Relaxed structures: TiO2

Films of TiO2 with (110) faces were cut to different thicknesses. Each has the bulk's composition, and bare surfaces. The in-plane lattice was held at the bulk's, and all atoms relaxed.

The (110) surface of TiO2 (P42/mnm), 6.5 Å film, relaxed in r2SCAN (VASP):
12
Lattice="2.9609 0 0 0 6.5079 0 0 0 18.7965" pbc="T T F"
O 0 0 6.408
Ti 1.48 0 7.463
O 1.48 2.016 7.666
O 1.48 4.492 7.666
Ti 0 3.254 8.044
O 0 0 8.977
O 0 3.254 9.819
Ti 0 0 10.753
O 1.48 1.238 11.13
O 1.48 5.27 11.13
Ti 1.48 3.254 11.334
O 0 3.254 12.388

The (110) surface of TiO2 (P42/mnm), 9.8 Å film, relaxed in r2SCAN (VASP):
18
Lattice="2.9609 0 0 0 6.5079 0 0 0 22.0481" pbc="T T F"
O 0 0 6.554
Ti 1.48 0 7.635
O 1.48 2.046 7.605
O 1.48 4.462 7.605
Ti 0 3.254 7.895
O 0 0 9.09
O 0 3.254 9.738
Ti 0 0 11.024
O 1.48 1.331 11.024
Ti 1.48 3.254 11.024
O 1.48 5.177 11.024
O 0 3.254 12.31
O 0 0 12.958
Ti 0 3.254 14.153
Ti 1.48 0 14.413
O 1.48 2.046 14.443
O 1.48 4.462 14.443
O 0 0 15.494

The (110) surface of TiO2 (P42/mnm), 9.8 Å film, relaxed in PBEsol (Quantum ESPRESSO):
18
Lattice="2.9404 0 0 0 6.4969 0 0 0 22.0481" pbc="T T F"
O 0 0 6.563
Ti 1.47 0 7.645
O 1.47 2.041 7.604
O 1.47 4.456 7.604
Ti 0 3.248 7.904
O 0 0 9.096
O 0 3.248 9.74
Ti 0 0 11.024
O 1.47 1.329 11.024
Ti 1.47 3.248 11.024
O 1.47 5.168 11.024
O 0 3.248 12.308
O 0 0 12.952
Ti 0 3.248 14.144
Ti 1.47 0 14.403
O 1.47 2.041 14.444
O 1.47 4.456 14.444
O 0 0 15.485

The (110) surface of TiO2 (P42/mnm), 13.0 Å film, relaxed in r2SCAN (VASP):
24
Lattice="2.9609 0 0 0 6.5079 0 0 0 25.2996" pbc="T T F"
O 0 0 6.388
Ti 1.48 0 7.451
O 1.48 2.027 7.588
O 1.48 4.481 7.588
Ti 0 3.254 7.94
O 0 0 8.945
O 0 3.254 9.737
Ti 0 0 10.762
O 1.48 1.282 10.973
O 1.48 5.226 10.973
Ti 1.48 3.254 11.163
O 0 3.254 12.306
O 0 0 12.994
Ti 1.48 0 14.136
O 1.48 1.972 14.326
O 1.48 4.536 14.326
Ti 0 3.254 14.537
O 0 0 15.563
O 0 3.254 16.355
Ti 0 0 17.36
O 1.48 1.227 17.711
O 1.48 5.281 17.711
Ti 1.48 3.254 17.849
O 0 3.254 18.912
